Crystal record: Ru4PtNi3 (P4/mmm)

Ru4PtNi3 was modelled from Fe4PtNi3 (P4/mmm; itself made from NiFe by substitution) by replacing Fe by Ru.

PBEsol: plane-wave DFT (VASP), gave the structure
PET-OMat-S: machine-learned potential, relaxed for itself
r2SCAN: meta-GGA DFT (VASP), at the PBEsol geometry

Computing times, on virtual CPUs of a shared server
Method | k-points | One run
PBEsol (VASP) | 11×11×5 | 2.2 min on 4 CPUs
r2SCAN (VASP) | 11×11×5 | 8.4 min on 2 CPUs
PET-OMat-S | n/a | under 1 s on 1 CPU
One run is the wall time to compute the 8-atom cell from scratch, at fixed geometry with those k-points, plus any analysis of its bands, orbitals and charges, which differs between methods.

The density of states is a broadened average over interpolated bands, and can be 20% or more from the value at the Fermi level itself. The properties listed below are for a state with no moment on Ni.

{"space_group": "P4/mmm (No. 123)", "abc_angstrom": [3.666, 3.666, 7.44], "angles": [90, 90, 90], "sites": [["Ru", "4i", 0, 0.5, 0.2609], ["Ni", "1d", 0.5, 0.5, 0.5], ["Ni", "1c", 0.5, 0.5, 0], ["Ni", "1b", 0, 0, 0.5], ["Pt", "1a", 0, 0, 0]]}

Formation energy (eV/atom): PBEsol gives 0.140, PET-OMat-S gives 0.145
Volume per atom (Å³): PBEsol gives 12.50, PET-OMat-S gives 12.95
Bulk modulus (GPa): PET-OMat-S gives 248
Density of states at E_F (states/eV per atom): PBEsol gives 1.44, r2SCAN gives 1.31

It has no band gap in PBEsol, and the states at the Fermi level are mainly Ru d and Ni d.

At 0 K, PET-OMat-S finds no imaginary vibration in a supercell of 32 atoms. In PBEsol it is unstable against its elements.